Relaxed structures: Zr2MnRh

The Mn and Rh atoms of Zr2MnRh were arranged in different patterns on the sites that they share. All patterns used one cell of 16 atoms with 8 of these sites, and the atoms and the lattice relaxed.

Zr2MnRh (P4/mmm), P4/mmm order with 33% unlike pairs, relaxed in r2SCAN (VASP):
{"group": "P4/mmm", "cell": {"a": 3.227, "c": 6.446}, "sites": [["Mn", "1c", 0.5, 0.5, 0], ["Rh", "1d", 0.5, 0.5, 0.5], ["Zr", "2g", 0, 0, 0.2392]]}

Zr2MnRh (P4/mmm), P4/mmm order with 33% unlike pairs, relaxed in PBEsol (VASP):
{"group": "P4/mmm", "cell": {"a": 3.193, "c": 6.395}, "sites": [["Mn", "1c", 0.5, 0.5, 0], ["Rh", "1d", 0.5, 0.5, 0.5], ["Zr", "2g", 0, 0, 0.2392]]}

Zr2MnRh (P4/mmm), P4/mmm order with 67% unlike pairs, relaxed in r2SCAN (VASP):
{"group": "P4/mmm", "cell": {"a": 4.542, "c": 3.271}, "sites": [["Mn", "1a", 0, 0, 0], ["Rh", "1c", 0.5, 0.5, 0], ["Zr", "2e", 0, 0.5, 0.5]]}

Zr2MnRh (P4/mmm), P4/mmm order with 67% unlike pairs, relaxed in PBEsol (VASP):
{"group": "P4/mmm", "cell": {"a": 4.497, "c": 3.24}, "sites": [["Mn", "1a", 0, 0, 0], ["Rh", "1c", 0.5, 0.5, 0], ["Zr", "2e", 0, 0.5, 0.5]]}

Zr2MnRh (Immm), relaxed in PBEsol (VASP):
{"group": "Immm", "cell": {"a": 6.386, "b": 6.413, "c": 12.781}, "sites": [["Mn", "2b", 0, 0.5, 0.5], ["Mn", "2c", 0, 0, 0.5], ["Mn", "4j", 0, 0.5, 0.2502], ["Rh", "2a", 0, 0, 0], ["Rh", "2d", 0, 0.5, 0], ["Rh", "4i", 0, 0, 0.249], ["Zr", "16o", 0.2433, 0.2506, 0.3754]]}

Zr2MnRh (Cmmm), relaxed in PBEsol (VASP):
{"group": "Cmmm", "cell": {"a": 6.39, "b": 12.71, "c": 3.22}, "sites": [["Mn", "4j", 0, 0.1252, 0.5], ["Rh", "4j", 0, 0.3758, 0.5], ["Zr", "4e", 0.25, 0.25, 0], ["Zr", "4g", 0.2371, 0, 0]]}
